Relaxed structures: HSnPO3

Sheets with different numbers of (010) layers were taken from layered HSnPO3, stacked as in the bulk. Each sheet stands free in vacuum, and its atoms and in-plane lattice relaxed.

HSnPO3 (Cc), relaxed in r2SCAN+rVV10 (VASP):
{"group": "Cc", "cell": {"a": 7.038, "b": 12.04, "c": 4.643, "beta": 122.91}, "sites": [["H", "4a", 0.3428, 0.0594, 0.3791], ["O", "4a", 0.1034, 0.3064, 0.9225], ["O", "4a", 0.1775, 0.4263, 0.4246], ["O", "4a", 0.363, 0.2195, 0.6702], ["P", "4a", 0.0007, 0.3624, 0.1057], ["Sn", "4a", 0.4032, 0.3671, 0.9548]]}

HSnPO3 (Cc), relaxed in rev-vdW-DF2 (VASP):
{"group": "Cc", "cell": {"a": 7.091, "b": 12.106, "c": 4.716, "beta": 123.02}, "sites": [["H", "4a", 0.3489, 0.0546, 0.383], ["O", "4a", 0.0954, 0.3034, 0.9182], ["O", "4a", 0.1866, 0.4251, 0.4225], ["O", "4a", 0.3549, 0.2128, 0.6692], ["P", "4a", 0.0008, 0.364, 0.1055], ["Sn", "4a", 0.4038, 0.363, 0.9585]]}

A sheet of HSnPO3 (Cc), 1 layer, relaxed in r2SCAN+rVV10 (VASP):
12
Lattice="4.5569 0.0187 0 -0.7977 5.9605 0 0 0 17.7307" pbc="T T F"
H 1.871 3.898 6.564
O 3.166 1.952 6.727
Sn 0.156 0.579 7.479
P 2.366 2.986 7.502
O 1.149 2.364 8.213
O 3.184 3.832 8.473
O 3.583 0.852 9.258
O 0.75 5.345 9.518
P 1.967 5.966 10.228
Sn -0.243 3.559 10.252
O 2.767 4.933 11.003
H 2.27 0.918 11.166

A sheet of HSnPO3 (Cc), 1 layer, relaxed in rev-vdW-DF2 (VASP):
12
Lattice="4.6101 0.0184 0 -0.8076 5.9923 0 0 0 17.7307" pbc="T T F"
H 1.879 3.89 6.496
O 3.17 1.918 6.721
Sn 0.177 0.567 7.524
P 2.391 3.004 7.471
O 1.172 2.417 8.239
O 3.24 3.899 8.395
O 3.644 0.903 9.336
O 0.768 5.413 9.491
Sn -0.227 3.563 10.207
P 1.987 6 10.26
O 2.766 4.914 11.01
H 2.283 0.894 11.235

A sheet of HSnPO3 (Cc), 2 layers, relaxed in r2SCAN+rVV10 (VASP):
24
Lattice="4.6004 0.012 0 -0.8146 5.9258 0 0 0 23.7824" pbc="T T F"
H 1.902 3.882 6.551
O 3.194 1.936 6.714
Sn 0.144 0.574 7.447
P 2.388 2.965 7.49
O 1.16 2.343 8.183
O 3.198 3.804 8.472
O 3.611 0.818 9.226
O 0.733 5.318 9.524
P 1.968 5.928 10.209
Sn -0.245 3.537 10.253
O 2.768 4.886 10.984
H 2.326 0.937 11.145
H 0.025 0.931 12.638
O 0.468 4.88 12.799
Sn 2.056 3.543 13.53
P -0.333 5.922 13.574
O 3.033 5.324 14.258
O 1.311 0.812 14.556
O 0.898 3.798 15.31
O 3.46 2.349 15.599
Sn 2.445 0.58 16.336
P 0.088 2.959 16.292
O 0.894 1.93 17.069
H -0.398 3.875 17.232

A sheet of HSnPO3 (Cc), 2 layers, relaxed in rev-vdW-DF2 (VASP):
24
Lattice="4.6638 0.0093 0 -0.8294 5.9629 0 0 0 23.7824" pbc="T T F"
H 1.915 3.869 6.471
O 3.204 1.898 6.704
Sn 0.166 0.566 7.485
P 2.419 2.983 7.452
O 1.189 2.399 8.208
O 3.264 3.876 8.381
O 3.682 0.869 9.298
O 0.745 5.398 9.484
Sn -0.232 3.551 10.199
P 1.987 5.964 10.227
O 2.759 4.861 10.97
H 2.347 0.908 11.206
H 0.015 0.903 12.576
O 0.427 4.857 12.812
Sn 2.1 3.556 13.583
P -0.345 5.959 13.555
O 3.077 5.402 14.298
O 1.35 0.865 14.484
O 0.932 3.871 15.401
O 3.521 2.404 15.575
Sn 2.498 0.571 16.297
P 0.087 2.978 16.33
O 0.872 1.894 17.078
H -0.417 3.864 17.311
